Relaxed structures: Ta2MoSe4Te2

In Ta2MoSe4Te2, every Ta atom was replaced by V, Nb or Re. Each began in the structure of Ta2MoSe4Te2, and the atoms and the lattice relaxed within its symmetry.

V2MoSe4Te2 (P3m1), spin-polarized, relaxed in r2SCAN+rVV10:
{"group": "P3m1", "cell": {"a": 3.407, "c": 20.553}, "sites": [["Mo", "1a", 0, 0, 0.6436], ["Se", "1a", 0, 0, 0.2377], ["Se", "1a", 0, 0, 0.3898], ["Se", "1b", "1/3", "2/3", 0.0803], ["Se", "1b", "1/3", "2/3", 0.928], ["Te", "1b", "1/3", "2/3", 0.5535], ["Te", "1b", "1/3", "2/3", 0.7336], ["V", "1a", 0, 0, 0.0041], ["V", "1b", "1/3", "2/3", 0.3137]]}

V2MoSe4Te2 (P3m1), spin-polarized, relaxed in rVV10:
{"group": "P3m1", "cell": {"a": 3.45, "c": 20.463}, "sites": [["Mo", "1a", 0, 0, 0.6451], ["Se", "1a", 0, 0, 0.2354], ["Se", "1a", 0, 0, 0.3906], ["Se", "1b", "1/3", "2/3", 0.0811], ["Se", "1b", "1/3", "2/3", 0.9257], ["Te", "1b", "1/3", "2/3", 0.5528], ["Te", "1b", "1/3", "2/3", 0.7373], ["V", "1a", 0, 0, 0.0035], ["V", "1b", "1/3", "2/3", 0.3129]]}

Nb2MoSe4Te2 (P3m1), spin-polarized, relaxed in r2SCAN+rVV10:
{"group": "P3m1", "cell": {"a": 3.493, "c": 20.686}, "sites": [["Mo", "1a", 0, 0, 0.6433], ["Nb", "1a", 0, 0, 0.0025], ["Nb", "1b", "1/3", "2/3", 0.3157], ["Se", "1a", 0, 0, 0.2354], ["Se", "1a", 0, 0, 0.3961], ["Se", "1b", "1/3", "2/3", 0.0828], ["Se", "1b", "1/3", "2/3", 0.922], ["Te", "1b", "1/3", "2/3", 0.5556], ["Te", "1b", "1/3", "2/3", 0.731]]}

Re2MoSe4Te2 (P3m1), unstable to distortion according to a learned potential, relaxed in rVV10:
{"group": "P3m1", "cell": {"a": 3.516, "c": 20.228}, "sites": [["Mo", "1a", 0, 0, 0.6441], ["Re", "1a", 0, 0, 0.0047], ["Re", "1b", "1/3", "2/3", 0.3126], ["Se", "1a", 0, 0, 0.2355], ["Se", "1a", 0, 0, 0.3896], ["Se", "1b", "1/3", "2/3", 0.0818], ["Se", "1b", "1/3", "2/3", 0.9278], ["Te", "1b", "1/3", "2/3", 0.5524], ["Te", "1b", "1/3", "2/3", 0.7359]]}

V2MoSe4Te2 (P3m1), held on the lattice of Ta2MoSe4Te2, spin-polarized, relaxed in r2SCAN+rVV10:
{"group": "P3m1", "cell": {"a": 3.474, "c": 20.714}, "sites": [["Mo", "1a", 0, 0, 0.6418], ["Se", "1a", 0, 0, 0.239], ["Se", "1a", 0, 0, 0.3886], ["Se", "1b", "1/3", "2/3", 0.0808], ["Se", "1b", "1/3", "2/3", 0.931], ["Te", "1b", "1/3", "2/3", 0.5537], ["Te", "1b", "1/3", "2/3", 0.7299], ["V", "1a", 0, 0, 0.006], ["V", "1b", "1/3", "2/3", 0.3137]]}

V2MoSe4Te2 (P3m1), held on the lattice of Ta2MoSe4Te2, spin-polarized, relaxed in rVV10:
{"group": "P3m1", "cell": {"a": 3.523, "c": 20.692}, "sites": [["Mo", "1a", 0, 0, 0.644], ["Se", "1a", 0, 0, 0.2373], ["Se", "1a", 0, 0, 0.3896], ["Se", "1b", "1/3", "2/3", 0.0802], ["Se", "1b", "1/3", "2/3", 0.9278], ["Te", "1b", "1/3", "2/3", 0.5541], ["Te", "1b", "1/3", "2/3", 0.7339], ["V", "1a", 0, 0, 0.0041], ["V", "1b", "1/3", "2/3", 0.3134]]}
